Orthorhombic YSc2Cu from first principles

The starting structure is a calculated one from the Alexandria database (agm003621286).

How was it computed?
Our DFT code relaxed the cell in r2SCAN, with our DFT code's soft PAW datasets, plane waves to 500 eV, Gaussian smearing of 0.1 eV. That geometry also served for the hybrid HSE06 (our DFT code). A copy was also relaxed with PBEsol (our DFT code) and the machine-learned potential PET-OMAD-S.

Computing times, on virtual CPUs of a shared AMD EPYC server
Method | k-points | One run
r2SCAN (our DFT code) | 8×8×5 | 80 s on 1 CPU
r2SCAN (VASP) | 8×8×5 | not given
PBEsol (our DFT code) | 8×8×5 | 44 s on 1 CPU
r2SCAN+rVV10 (our DFT code) | 8×8×5 | 61 s on 1 CPU
mBEEF (VASP) | 8×8×5 | not given
HSE06 (our DFT code) | 8×8×5 | 91 s on 8 CPUs
PET-OMAD-S | n/a | under 1 s on 1 CPU
One run is the wall time to compute the 8-atom cell from scratch, at fixed geometry with those k-points, plus any analysis of its bands, orbitals and charges, which differs between methods.

HSE06 tends to make a metal's bands too wide and its moments too large, so a GGA is often nearer to measurement. The density of states is a broadened average over interpolated bands, and can be 20% or more from the value at the Fermi level itself.

Where are the atoms?
The crystal is orthorhombic, Cmcm (No. 63), with a = 4.654 Å, b = 11.056 Å, c = 7.210 Å. Its sites are Sc 8f (0, 0.6560, 0.039); Cu 4c (0, 0.2069, 1/4); Y 4c (0, 0.0528, 3/4).

What is known of its stability?
At 0 K, PBEsol finds no imaginary vibration at the zone centre, though PET-OMAD-S finds almost no stiffness against one strain.

What does the calculation predict?
Property | Method and value
Formation energy (eV/atom) | r2SCAN gives −0.141, PBEsol gives −0.107, PET-OMAD-S gives −0.115
Volume per atom (Å³) | r2SCAN gives 23.19, PBEsol gives 22.22, PET-OMAD-S gives 22.10
Bulk modulus (GPa) | PBEsol gives 62
Density of states at E_F (states/eV per atom) | r2SCAN gives 0.94, HSE06 gives 0.59, PBEsol gives 1.21
Shear modulus (GPa) | PBEsol gives 23
Debye temperature from elasticity (K) | PBEsol gives 270
Highest phonon at Γ (cm⁻¹) | PBEsol gives 246, PET-OMAD-S gives 240

It has no band gap in r2SCAN, and the states at the Fermi level are mainly Sc d and Y d. It has none in HSE06 either.